Relaxed structures: GaB4P5

One point defect at a time was put into GaB4P5: H interstitial; Li interstitial. The perfect cell has 30 atoms. Its lattice was held, and the atoms relaxed.

GaB4P5 (R3m), relaxed in r2SCAN+D3(BJ):
{"group": "R3m", "cell": {"a": 3.305, "c": 41.285}, "sites": [["B", "3a", 0, 0, 0.2017], ["B", "3a", 0, 0, 0.5979], ["B", "3a", 0, 0, 0.8057], ["B", "3a", 0, 0, 0.994], ["Ga", "3a", 0, 0, 0.3987], ["P", "3a", 0, 0, 0.1542], ["P", "3a", 0, 0, 0.3426], ["P", "3a", 0, 0, 0.5504], ["P", "3a", 0, 0, 0.7583], ["P", "3a", 0, 0, 0.9465]]}

A neutral H interstitial in GaB4P5 (R3m), 30-atom cell, relaxed in r2SCAN:
31
Lattice="0 5.7532 0 -4.9824 2.8766 0 -1.6608 0.9589 13.8052" pbc="T T T"
P -3.289 1.902 0.344
P -4.932 4.781 0.319
P -1.617 4.792 0.319
Ga -4.984 4.745 2.622
Ga -1.674 4.763 2.622
Ga -3.371 7.606 2.683
P -3.343 3.785 3.77
P -1.683 6.664 3.769
P -5.106 6.606 3.899
H -1.378 3 4.222
B -1.582 0.947 5.749
B -3.262 3.857 5.75
B -4.867 6.743 5.837
P -4.901 2.893 6.4
P -1.584 2.885 6.386
P -3.236 5.763 6.4
B -1.606 2.873 8.347
B -4.919 2.885 8.355
B -3.252 5.751 8.355
P -3.262 1.917 8.978
P -4.922 4.796 8.978
P -1.6 4.791 8.977
B -3.269 1.913 10.932
B -4.929 4.792 10.932
B -1.607 4.788 10.932
P -1.608 0.952 11.554
P -3.273 3.828 11.56
P -4.932 6.708 11.556
B -6.596 3.824 13.508
B -3.279 3.825 13.522
B -4.938 6.705 13.509

A neutral H interstitial in GaB4P5 (R3m), 30-atom cell, relaxed in PBEsol (doubtful: it relaxed to a cell whose proportions differ from the given one's by over 8%):
31
Lattice="0 5.7057 0 -4.9413 2.8529 0 -1.6471 0.951 13.8108" pbc="T T T"
P -3.252 1.891 0.325
P -4.883 4.745 0.294
P -1.595 4.757 0.295
Ga -4.965 4.706 2.593
Ga -1.668 4.705 2.595
Ga -3.361 7.536 2.666
P -3.322 3.758 3.801
P -1.672 6.605 3.8
P -5.074 6.545 3.923
H -1.426 2.934 4.255
B -1.564 0.94 5.769
B -3.232 3.829 5.77
B -4.826 6.689 5.853
P -4.857 2.872 6.419
P -1.568 2.864 6.399
P -3.205 5.717 6.418
B -4.875 2.863 8.368
B -1.588 2.852 8.356
B -3.222 5.706 8.366
P -3.23 1.904 8.984
P -4.878 4.76 8.984
P -1.582 4.754 8.983
B -3.236 1.9 10.933
B -4.883 4.756 10.932
B -1.589 4.751 10.932
P -1.588 0.946 11.549
P -3.24 3.8 11.555
P -4.885 6.657 11.552
B -6.533 3.796 13.498
B -3.245 3.797 13.513
B -4.889 6.655 13.5

A neutral H interstitial in GaB4P5 (R3m), 30-atom cell, relaxed in r2SCAN+D3(BJ):
31
Lattice="0 5.7244 0 -4.9575 2.8622 0 -1.6525 0.9541 13.7616" pbc="T T T"
P -3.271 1.893 0.341
P -4.906 4.757 0.315
P -1.607 4.768 0.316
Ga -4.965 4.722 2.607
Ga -1.666 4.734 2.608
Ga -3.358 7.567 2.67
P -3.33 3.767 3.761
P -1.678 6.628 3.761
P -5.081 6.571 3.891
H -1.38 2.982 4.215
B -1.572 0.943 5.733
B -3.244 3.838 5.733
B -4.841 6.71 5.822
P -4.875 2.88 6.382
P -1.574 2.872 6.367
P -3.218 5.734 6.382
B -4.894 2.871 8.33
B -1.597 2.859 8.322
B -3.235 5.722 8.33
P -3.245 1.908 8.95
P -4.897 4.773 8.949
P -1.591 4.767 8.949
B -3.252 1.903 10.898
B -4.904 4.769 10.897
B -1.598 4.764 10.897
P -1.599 0.947 11.516
P -3.256 3.809 11.522
P -4.906 6.675 11.519
B -6.562 3.805 13.464
B -3.262 3.806 13.478
B -4.912 6.672 13.466

A neutral Li interstitial in GaB4P5 (R3m), 30-atom cell, relaxed in r2SCAN:
31
Lattice="0 5.7532 0 -4.9824 2.8766 0 -1.6608 0.9589 13.8052" pbc="T T T"
P -3.316 1.941 0.308
P -4.977 4.818 0.303
P -1.655 4.818 0.308
Ga -3.316 1.941 2.616
Ga -4.977 4.818 2.605
Ga -1.655 4.817 2.616
P -3.284 3.84 3.74
P -1.687 6.717 3.74
P -4.977 6.773 3.74
Li -4.976 4.817 4.959
B -3.278 3.837 5.731
B -1.693 6.713 5.73
B -4.976 6.779 5.73
P -4.976 2.877 6.394
P -1.674 2.911 6.394
P -3.296 5.787 6.394
B -4.976 2.901 8.345
B -1.654 2.899 8.345
B -3.317 5.776 8.345
P -3.316 1.941 8.963
P -4.976 4.817 8.961
P -1.655 4.817 8.963
B -3.316 1.941 10.919
B -4.977 4.818 10.917
B -1.655 4.817 10.919
P -1.654 0.982 11.537
P -3.316 3.859 11.537
P -4.976 6.735 11.537
B -1.655 0.98 13.496
B -3.318 3.86 13.496
B -4.975 6.736 13.496

A neutral Li interstitial in GaB4P5 (R3m), 30-atom cell, relaxed in PBEsol (doubtful: it relaxed to a cell whose proportions differ from the given one's by over 8%):
31
Lattice="0 5.7057 0 -4.9413 2.8529 0 -1.6471 0.951 13.8108" pbc="T T T"
P -3.289 1.925 0.29
P -4.936 4.778 0.292
P -1.642 4.778 0.29
Ga -3.288 1.925 2.594
Ga -4.935 4.778 2.6
Ga -1.641 4.778 2.594
P -3.247 3.803 3.762
P -4.935 6.728 3.762
P -1.683 6.656 3.762
Li -4.935 4.778 4.947
B -3.253 3.806 5.745
B -4.935 6.721 5.744
B -1.677 6.659 5.744
P -4.935 2.858 6.408
P -1.657 2.885 6.408
P -3.272 5.737 6.408
B -4.935 2.878 8.354
B -1.639 2.875 8.354
B -3.29 5.727 8.354
P -3.288 1.925 8.97
P -4.935 4.778 8.97
P -1.641 4.778 8.97
B -3.289 1.925 10.922
B -4.936 4.778 10.921
B -1.642 4.778 10.922
P -1.641 0.975 11.537
P -3.288 3.827 11.537
P -4.936 6.679 11.537
B -1.642 0.974 13.492
B -3.289 3.827 13.492
B -4.935 6.68 13.492

A neutral Li interstitial in GaB4P5 (R3m), 30-atom cell, relaxed in r2SCAN+D3(BJ):
31
Lattice="0 5.7244 0 -4.9575 2.8622 0 -1.6525 0.9541 13.7616" pbc="T T T"
P -3.299 1.931 0.306
P -4.952 4.793 0.302
P -1.647 4.793 0.306
Ga -3.299 1.931 2.602
Ga -4.952 4.794 2.595
Ga -1.647 4.793 2.602
P -3.266 3.82 3.731
P -4.952 6.741 3.731
P -1.681 6.682 3.731
Li -4.952 4.793 4.941
B -3.262 3.818 5.714
B -4.951 6.744 5.714
B -1.683 6.68 5.714
P -4.951 2.864 6.375
P -1.665 2.896 6.375
P -3.28 5.758 6.375
B -4.952 2.887 8.319
B -1.646 2.885 8.319
B -3.3 5.747 8.319
P -3.299 1.931 8.935
P -4.951 4.793 8.933
P -1.647 4.793 8.935
B -3.299 1.931 10.885
B -4.952 4.793 10.883
B -1.647 4.793 10.885
P -1.646 0.977 11.5
P -3.299 3.839 11.5
P -4.952 6.701 11.5
B -1.646 0.976 13.453
B -3.301 3.84 13.453
B -4.95 6.702 13.453
